Relaxed structures: CuBiOTe

Films of CuBiOTe with (100) faces were cut to different thicknesses. Each has the bulk's composition, and bare surfaces. Indices refer to the conventional cell of the ordered crystal (P4/nmm). The in-plane lattice was held at the bulk's, and all atoms relaxed.

The (100) surface of CuBiOTe (P4/nmm), 4.1 Å film, relaxed in PBE (VASP):
8
Lattice="4.0597 0 0 0 9.7422 0 0 0 15.0308" pbc="T T F"
Te 0 3.131 6.274
O 2.03 9.612 6.535
Bi 0 8.429 6.938
Cu 2.03 4.374 7.16
Cu 0 5.368 7.871
Bi 2.03 1.313 8.093
O 0 0.13 8.495
Te 2.03 6.611 8.757

The (100) surface of CuBiOTe (P4/nmm), 6.1 Å film, relaxed in PBE (VASP):
12
Lattice="4.0597 0 0 0 9.7422 0 0 0 17.0615" pbc="T T F"
Te 0 3.186 6.263
O 2.03 0.011 6.657
Bi 0 8.731 6.68
Cu 2.03 4.478 7.097
O 0 0.135 8.531
Bi 2.03 1.5 8.531
Cu 0 4.597 8.531
Te 2.03 6.697 8.531
Cu 2.03 4.478 9.965
O 2.03 0.011 10.404
Bi 0 8.731 10.381
Te 0 3.186 10.799

The (100) surface of CuBiOTe (P4/nmm), 8.1 Å film, relaxed in PBE (VASP):
16
Lattice="4.0597 0 0 0 9.7422 0 0 0 19.0923" pbc="T T F"
Te 0 3.021 6.389
O 2.03 9.62 6.572
Bi 0 8.534 6.727
Cu 2.03 4.327 7.185
Bi 2.03 1.277 8.292
Te 2.03 6.6 8.349
O 0 9.696 8.517
Cu 0 4.715 8.623
Cu 2.03 5.027 10.47
O 2.03 0.046 10.575
Te 0 3.143 10.743
Bi 0 8.465 10.8
Cu 0 5.415 11.907
Bi 2.03 1.208 12.365
O 0 0.122 12.521
Te 2.03 6.721 12.703
